HfTiSi (P4/nmm)

HfTiSi was modelled from ZrTiSi (P4/nmm) by replacing Zr by Hf.

Structure relaxed by r2SCAN in our DFT code. Relaxed separately: PBEsol (our DFT code).

Computing times, on virtual CPUs of a shared AMD EPYC server
Method | k-points | One run
r2SCAN (our DFT code) | 10×10×5 | 34 s on 1 CPU
PBEsol (our DFT code) | 10×10×5 | 40 s on 1 CPU
SCAN (VASP) | 10×10×5 | not given
mBEEF (VASP) | 10×10×5 | not given
HSE06 (our DFT code) | 8×8×4 | 40 s on 4 CPUs
PBEsol+DMFT (w2dynamics) | 12×12×6 | not given
One run is the wall time to compute the 6-atom cell from scratch, at fixed geometry with those k-points, plus any analysis of its bands, orbitals and charges, which differs between methods. DMFT's k-points and times are for primitive cells, which can have fewer atoms, and one run covers its bands and all the iterations of its loop.

The plasma energy is the unscreened one, from the bands' slopes on the Fermi surface, which was sampled on a fine grid of its own, and not on the k-mesh. It is not the plasmon's energy, which is shifted by transitions between bands. Among metals that have been measured, Drude fits to optical data mostly come within 10% of such values for simple and noble metals. They are up to about 40% lower for transition metals and their compounds, and lower still for strongly correlated ones. The mean over directions is a root mean square. Spin-orbit coupling can matter with Hf: in tests on metals with 5d elements, it lowered the plasma energy by 5% typically and 17% at most. The resistivity is only the part that phonons cause in a perfect, ordered crystal, by the Boltzmann equation with harmonic phonons and no thermal expansion. In tests, half of 74 compounds measured 1.1 to 2 times r2SCAN's value, or 1.2 to 2.1 times PBEsol's, in part from their defects. A quarter measured more, carbides often several times as much, and a few about a third less than was computed. Spin-orbit coupling is left out, and can matter with Hf: in tests with Ta, W, Re, Ir and Pt, leaving it out put the resistivity 4 to 36% low. The mean over directions is the inverse of the mean conductivity, and is near a polycrystal's value.

The crystal is tetragonal, P4/nmm (No. 129, origin choice 1), with a = 3.759 Å, c = 7.263 Å. Its sites are Si 2c (0, 1/2, 0.260); Ti 2a (0, 0, 0); Hf 2c (1/2, 0, 0.358).

Formation energy (eV/atom): r2SCAN gives −0.775, PBEsol gives −0.790
Volume per atom (Å³): r2SCAN gives 17.10, PBEsol gives 16.73
Resistivity from phonons at 300 K (mean over directions), in μΩ cm: r2SCAN gives 34.0, PBEsol gives 33.7
Drude plasma energy (mean over directions), in eV: r2SCAN gives 3.93, PBEsol gives 3.86

It has no band gap in r2SCAN, and the states at the Fermi level are mainly Ti d and Hf d. It has none in HSE06 either. Dynamical mean-field theory (PBEsol+DMFT in w2dynamics; U = 3.7 eV and J = 0.57 eV on Ti d) describes the paramagnet at 600 K. Such results depend on U and J. The paramagnet is a Fermi liquid. It has a mass enhancement of 1.2 and no large unscreened d moment.

At 0 K, r2SCAN finds no imaginary vibration in a supercell of 192 atoms.